Relaxed structures: In2Te3

In In2Te3, one In atom in 14 was replaced by Ru or Ta. All runs used one cell of 35 atoms, in which the atoms and the lattice relaxed.

In2Te3 (R-3m), relaxed in r2SCAN+rVV10:
{"group": "R-3m", "cell": {"a": 4.269, "c": 29.298}, "sites": [["In", "6c", 0, 0, 0.3999], ["Te", "3a", 0, 0, 0], ["Te", "6c", 0, 0, 0.2159]]}

Ru substituting for In in In2Te3 (R-3m), 1 in 14, relaxed in r2SCAN+rVV10:
{"group": "R3", "cell": {"a": 11.349, "c": 29.485}, "sites": [["In", "3a", 0, 0, 0.254], ["In", "9b", 0.0366, 0.2323, 0.1175], ["In", "9b", 0.0586, 0.2431, 0.9267], ["In", "9b", 0.1459, 0.7168, 0.4582], ["In", "9b", 0.1554, 0.716, 0.2569], ["Ru", "3a", 0, 0, 0.4667], ["Te", "3a", 0, 0, 0.0691], ["Te", "3a", 0, 0, 0.6447], ["Te", "3a", 0, 0, 0.8559], ["Te", "9b", 0.0488, 0.2317, 0.7381], ["Te", "9b", 0.057, 0.2392, 0.307], ["Te", "9b", 0.0693, 0.2142, 0.5194], ["Te", "9b", 0.1443, 0.7236, 0.6387], ["Te", "9b", 0.1663, 0.7185, 0.0836], ["Te", "9b", 0.1788, 0.7562, 0.8569]]}

Ru substituting for In in In2Te3 (R-3m), 1 in 14, relaxed in rVV10:
{"group": "R3", "cell": {"a": 11.596, "c": 28.73}, "sites": [["In", "3a", 0, 0, 0.1711], ["In", "9b", 0.0489, 0.8151, 0.8385], ["In", "9b", 0.0494, 0.8102, 0.6395], ["In", "9b", 0.1407, 0.4269, 0.9739], ["In", "9b", 0.1537, 0.4281, 0.1671], ["Ru", "3a", 0, 0, 0.9684], ["Te", "3a", 0, 0, 0.3596], ["Te", "3a", 0, 0, 0.5707], ["Te", "3a", 0, 0, 0.783], ["Te", "9b", 0.0413, 0.8296, 0.0197], ["Te", "9b", 0.0565, 0.8091, 0.4503], ["Te", "9b", 0.0627, 0.8202, 0.238], ["Te", "9b", 0.1451, 0.4287, 0.7836], ["Te", "9b", 0.1461, 0.43, 0.3599], ["Te", "9b", 0.1659, 0.4585, 0.5786]]}

Ta substituting for In in In2Te3 (R-3m), 1 in 14, relaxed in r2SCAN+rVV10:
{"group": "R3", "cell": {"a": 11.237, "c": 30.101}, "sites": [["In", "3a", 0, 0, 0.2534], ["In", "9b", 0.0412, 0.2353, 0.1274], ["In", "9b", 0.0607, 0.2372, 0.926], ["In", "9b", 0.1449, 0.7111, 0.4604], ["In", "9b", 0.1504, 0.714, 0.2546], ["Ta", "3a", 0, 0, 0.4539], ["Te", "3a", 0, 0, 0.0759], ["Te", "3a", 0, 0, 0.641], ["Te", "3a", 0, 0, 0.8605], ["Te", "9b", 0.0397, 0.2157, 0.5188], ["Te", "9b", 0.0436, 0.236, 0.7421], ["Te", "9b", 0.0486, 0.238, 0.3032], ["Te", "9b", 0.1393, 0.7162, 0.8565], ["Te", "9b", 0.1445, 0.7273, 0.6398], ["Te", "9b", 0.1522, 0.7116, 0.0764]]}

Ta substituting for In in In2Te3 (R-3m), 1 in 14, relaxed in rVV10:
{"group": "R3", "cell": {"a": 11.543, "c": 29.622}, "sites": [["In", "3a", 0, 0, 0.8874], ["In", "9b", 0.0445, 0.8111, 0.3511], ["In", "9b", 0.0472, 0.8163, 0.5528], ["In", "9b", 0.1407, 0.4318, 0.6842], ["In", "9b", 0.1561, 0.4301, 0.8818], ["Ta", "3a", 0, 0, 0.69], ["Te", "3a", 0, 0, 0.0717], ["Te", "3a", 0, 0, 0.2825], ["Te", "3a", 0, 0, 0.4976], ["Te", "9b", 0.0437, 0.822, 0.7364], ["Te", "9b", 0.0494, 0.8061, 0.9532], ["Te", "9b", 0.0591, 0.8107, 0.1656], ["Te", "9b", 0.1402, 0.4299, 0.0715], ["Te", "9b", 0.1433, 0.4287, 0.5027], ["Te", "9b", 0.1584, 0.4532, 0.2909]]}
